Relaxed structures: BeF2

Films of BeF2 with (0001) faces were cut to different thicknesses. Each has the bulk's composition, and bare surfaces. The in-plane lattice was held at the bulk's, and all atoms relaxed.

BeF2 (P3121), relaxed in r2SCAN (VASP):
{"group": "P3_121", "cell": {"a": 4.67, "c": 5.137}, "sites": [["Be", "3a", 0, 0.4612, "2/3"], ["F", "6c", 0.1313, 0.719, 0.4426]]}

The (0001) surface of BeF2 (P3121), 5.2 Å film, relaxed in r2SCAN (VASP):
9
Lattice="4.6683 0 0 -2.3341 4.0429 0 0 0 17.7734" pbc="T T F"
F 1.142 2.876 6.778
Be 0.472 3.891 7.477
F 3.323 1.221 7.778
F -0.814 3.633 8.266
Be -1.334 2.31 8.887
F 1.929 2.522 9.508
F -0.385 1.775 9.995
Be 1.063 1.537 10.296
F 1.606 0.449 10.996

The (0001) surface of BeF2 (P3121), 5.2 Å film, relaxed in PBEsol (Quantum ESPRESSO):
9
Lattice="4.7803 0 0 -2.3901 4.1398 0 0 0 17.7734" pbc="T T F"
F 1.176 2.982 6.785
Be 0.458 3.977 7.49
F 3.342 1.226 7.811
F -0.85 3.669 8.227
Be -1.357 2.351 8.887
F 2.028 2.571 9.546
F -0.343 1.858 9.962
Be 1.107 1.592 10.284
F 1.609 0.473 10.988

The (0001) surface of BeF2 (P3121), 7.0 Å film, relaxed in r2SCAN (VASP):
12
Lattice="4.6683 0 0 -2.3341 4.0429 0 0 0 19.5175" pbc="T T F"
F 1.135 2.691 6.701
Be 0.472 3.661 7.464
F 3.332 0.978 7.83
F -0.806 3.4 8.263
Be 3.267 2.11 8.87
F 1.84 2.366 9.429
F -0.494 1.677 10.088
Be 0.933 1.933 10.647
F 1.528 0.643 11.255
F 0.998 3.065 11.687
Be 2.806 0.382 12.054
F 3.469 1.352 12.816

The (0001) surface of BeF2 (P3121), 7.0 Å film, relaxed in PBEsol (Quantum ESPRESSO):
12
Lattice="4.7803 0 0 -2.3901 4.1398 0 0 0 19.5175" pbc="T T F"
F 1.166 2.808 6.698
Be 0.454 3.759 7.46
F 3.341 0.996 7.842
F -0.834 3.438 8.228
Be 3.371 2.148 8.873
F 1.963 2.422 9.487
F -0.427 1.718 10.031
Be 0.981 1.992 10.645
F 1.556 0.702 11.29
F 0.951 3.144 11.675
Be 2.844 0.381 12.057
F 3.557 1.332 12.82

The (0001) surface of BeF2 (P3121), 8.7 Å film, relaxed in r2SCAN (VASP):
15
Lattice="4.6683 0 0 -2.3341 4.0429 0 0 0 21.2615" pbc="T T F"
F 1.292 2.732 6.741
Be 0.617 3.708 7.487
F 3.472 1.027 7.85
F -0.669 3.447 8.269
Be 3.418 2.158 8.891
F 1.999 2.428 9.469
F -0.343 1.728 10.102
Be 1.098 1.901 10.631
F 1.668 0.567 11.16
F 1.103 2.945 11.792
Be 0.159 4.039 12.371
F 3.319 1.144 12.992
F -0.847 3.52 13.412
Be 2.902 2.389 13.774
F 1.72 2.485 14.521

The (0001) surface of BeF2 (P3121), 8.7 Å film, relaxed in PBEsol (Quantum ESPRESSO):
15
Lattice="4.7803 0 0 -2.3901 4.1398 0 0 0 21.2615" pbc="T T F"
F 1.321 2.842 6.724
Be 0.599 3.797 7.473
F 3.485 1.033 7.857
F -0.699 3.478 8.22
Be -1.259 2.189 8.882
F 2.122 2.471 9.514
F -0.277 1.778 10.038
Be 1.143 1.981 10.631
F 1.678 0.649 11.223
F 1.079 3.073 11.748
Be 2.525 0.004 12.38
F 3.361 1.134 13.041
F -0.848 3.535 13.404
Be 2.989 2.418 13.788
F 1.801 2.565 14.537
